Trigonal BaSr2Lu4O9 from first principles

BaSr2Lu4O9 was built from Ba3Lu4O9 (R3) by replacing 66.7% of the Ba by Sr in an ordered pattern.

HSE06: hybrid DFT (VASP), gave the structure
r2SCAN: meta-GGA DFT (VASP), relaxed for itself
MACE-MPA-0: machine-learned potential, relaxed for itself

Computing times, on virtual CPUs of a shared AMD EPYC server
Method | k-points | One run
HSE06 (VASP) | 2×2×2 | 7.9 min on 16 CPUs
r2SCAN (VASP) | 6×6×6 | 5.2 min on 16 CPUs
MACE-MPA-0 | n/a | under 1 s on 1 CPU
One run is the wall time to compute the 16-atom cell from scratch, at fixed geometry with those k-points, plus any analysis of its bands, orbitals and charges, which differs between methods. Semilocal runs correct the energies, forces and stresses of HSE06 (VASP) for a coarse k-mesh, and a single run's time leaves them out.

The HSE06 k-mesh is coarse, which can put its gap about 0.1 eV off.

The crystal is trigonal (R3). Its primitive cell in POSCAR format:
BaSr2Lu4O9
1.0
-5.9238 0 0
2.9619 -5.1301 0
2.9619 1.71 8.2813
O Sr Ba Lu
9 2 1 4
Direct
0.291 0.4175 0.2577
0.3842 0.9667 0.2577
0.8402 0.8735 0.2577
0.5393 0.9586 0.9246
0.3439 0.3853 0.9246
0.966 0.5807 0.9246
0.3409 0.4555 0.5994
0.7139 0.2585 0.5994
0.1439 0.8855 0.5994
0.0109 0.0055 0.0164
0.6672 0.8336 0.5008
0.8327 0.4164 0.2491
0.4005 0.7002 0.1007
0.1522 0.5761 0.7283
0.5276 0.2638 0.7914
0.2786 0.1393 0.4179

Property | Method and value
Band gap (eV) | HSE06 gives 5.05, r2SCAN gives 3.93
Formation energy (eV/atom) | HSE06 gives −3.355, r2SCAN gives −3.543, MACE-MPA-0 gives −3.457
Volume per atom (Å³) | HSE06 gives 15.73, r2SCAN gives 15.67, MACE-MPA-0 gives 15.72
Bulk modulus (GPa) | MACE-MPA-0 gives 116

In HSE06 the gap is direct; the valence edge is mainly O p.

At 0 K, MACE-MPA-0 finds no imaginary vibration in a supercell of 64 atoms. Its HSE06 energy of mixing from Ba3Lu4O9 and Sr3Lu4O9 in the R3 structure is −11 meV/atom.